Relaxed structures: Rh4CuAl3

In Rh4CuAl3, one Rh atom in 16 (next to 8 Al and 6 Rh) was replaced by Co or Pt. All runs used one cell of 32 atoms, in which the atoms and the lattice relaxed.

Rh4CuAl3 (Pmmm), relaxed in HISS:
{"group": "Pmmm", "cell": {"a": 2.958, "b": 4.178, "c": 8.323}, "sites": [["Al", "1h", 0.5, 0.5, 0.5], ["Al", "2s", 0.5, 0, 0.242], ["Cu", "1f", 0.5, 0.5, 0], ["Rh", "1a", 0, 0, 0], ["Rh", "1c", 0, 0, 0.5], ["Rh", "2r", 0, 0.5, 0.2575]]}

Co substituting for Rh (next to 8 Al and 6 Rh) in Rh4CuAl3 (Pmmm), 1 in 16, relaxed in r2SCAN:
{"group": "Fmmm", "cell": {"a": 8.358, "b": 11.855, "c": 16.724}, "sites": [["Al", "16m", 0, 0.1242, 0.1261], ["Al", "16m", 0, 0.1248, 0.3721], ["Al", "16o", 0.2461, 0.1236, 0], ["Co", "4a", 0, 0, 0], ["Cu", "16k", 0.25, 0.125, 0.25], ["Rh", "4b", 0, 0, 0.5], ["Rh", "8c", 0, 0.25, 0.25], ["Rh", "8h", 0, 0.2498, 0], ["Rh", "8i", 0, 0, 0.2497], ["Rh", "16j", 0.25, 0.25, 0.1223], ["Rh", "16n", 0.2479, 0, 0.1219]]}

Co substituting for Rh (next to 8 Al and 6 Rh) in Rh4CuAl3 (Pmmm), 1 in 16, relaxed in PBEsol:
{"group": "Fmmm", "cell": {"a": 8.334, "b": 11.829, "c": 16.688}, "sites": [["Al", "16m", 0, 0.1241, 0.1261], ["Al", "16m", 0, 0.1248, 0.372], ["Al", "16o", 0.2458, 0.1234, 0], ["Co", "4a", 0, 0, 0], ["Cu", "16k", 0.25, 0.125, 0.25], ["Rh", "4b", 0, 0, 0.5], ["Rh", "8c", 0, 0.25, 0.25], ["Rh", "8h", 0, 0.2497, 0.5], ["Rh", "8i", 0, 0, 0.2495], ["Rh", "16j", 0.25, 0.25, 0.1226], ["Rh", "16n", 0.2483, 0, 0.1224]]}

Co substituting for Rh (next to 8 Al and 6 Rh) in Rh4CuAl3 (Pmmm), 1 in 16, relaxed in HSE06:
{"group": "Fmmm", "cell": {"a": 8.355, "b": 11.847, "c": 16.663}, "sites": [["Al", "16m", 0, 0.1245, 0.1274], ["Al", "16m", 0, 0.1248, 0.3713], ["Al", "16o", 0.2466, 0.1239, 0], ["Co", "4a", 0, 0, 0], ["Cu", "16k", 0.25, 0.1248, 0.25], ["Rh", "4b", 0, 0, 0.5], ["Rh", "8c", 0, 0.25, 0.25], ["Rh", "8h", 0, 0.2492, 0], ["Rh", "8i", 0, 0, 0.25], ["Rh", "16j", 0.25, 0.25, 0.1213], ["Rh", "16n", 0.247, 0, 0.1207]]}

Pt substituting for Rh (next to 8 Al and 6 Rh) in Rh4CuAl3 (Pmmm), 1 in 16, relaxed in r2SCAN:
{"group": "Fmmm", "cell": {"a": 8.394, "b": 11.902, "c": 16.793}, "sites": [["Al", "16m", 0, 0.1251, 0.372], ["Al", "16m", 0, 0.1262, 0.13], ["Al", "16o", 0.2463, 0.1267, 0.5], ["Cu", "16k", 0.25, 0.1247, 0.25], ["Pt", "4a", 0, 0, 0], ["Rh", "4b", 0, 0, 0.5], ["Rh", "8c", 0, 0.25, 0.25], ["Rh", "8h", 0, 0.2481, 0], ["Rh", "8i", 0, 0, 0.2505], ["Rh", "16j", 0.25, 0.25, 0.1225], ["Rh", "16n", 0.2491, 0, 0.1218]]}

Pt substituting for Rh (next to 8 Al and 6 Rh) in Rh4CuAl3 (Pmmm), 1 in 16, relaxed in PBEsol:
{"group": "Fmmm", "cell": {"a": 8.368, "b": 11.879, "c": 16.756}, "sites": [["Al", "16m", 0, 0.125, 0.3719], ["Al", "16m", 0, 0.1262, 0.13], ["Al", "16o", 0.2462, 0.1267, 0.5], ["Cu", "16k", 0.25, 0.1247, 0.25], ["Pt", "4a", 0, 0, 0], ["Rh", "4b", 0, 0, 0.5], ["Rh", "8c", 0, 0.25, 0.25], ["Rh", "8h", 0, 0.248, 0], ["Rh", "8i", 0, 0, 0.2505], ["Rh", "16j", 0.25, 0.25, 0.1228], ["Rh", "16n", 0.249, 0, 0.122]]}

Pt substituting for Rh (next to 8 Al and 6 Rh) in Rh4CuAl3 (Pmmm), 1 in 16, relaxed in HSE06:
{"group": "Fmmm", "cell": {"a": 8.391, "b": 11.891, "c": 16.739}, "sites": [["Al", "16m", 0, 0.125, 0.3711], ["Al", "16m", 0, 0.1263, 0.131], ["Al", "16o", 0.2459, 0.1268, 0.5], ["Cu", "16k", 0.25, 0.1246, 0.25], ["Pt", "4a", 0, 0, 0], ["Rh", "4b", 0, 0, 0.5], ["Rh", "8c", 0, 0.25, 0.25], ["Rh", "8h", 0, 0.2481, 0], ["Rh", "8i", 0, 0, 0.2506], ["Rh", "16j", 0.25, 0.25, 0.1215], ["Rh", "16n", 0.2489, 0, 0.1206]]}

Pt substituting for Rh (next to 8 Al and 6 Rh) in Rh4CuAl3 (Pmmm), 1 in 16, relaxed in HISS:
{"group": "Fmmm", "cell": {"a": 8.362, "b": 11.856, "c": 16.677}, "sites": [["Al", "16m", 0, 0.125, 0.3709], ["Al", "16m", 0, 0.1262, 0.1312], ["Al", "16o", 0.2459, 0.1268, 0.5], ["Cu", "16k", 0.25, 0.1246, 0.25], ["Pt", "4a", 0, 0, 0], ["Rh", "4b", 0, 0, 0.5], ["Rh", "8c", 0, 0.25, 0.25], ["Rh", "8h", 0, 0.2481, 0], ["Rh", "8i", 0, 0, 0.2506], ["Rh", "16j", 0.25, 0.25, 0.1212], ["Rh", "16n", 0.2488, 0, 0.1204]]}
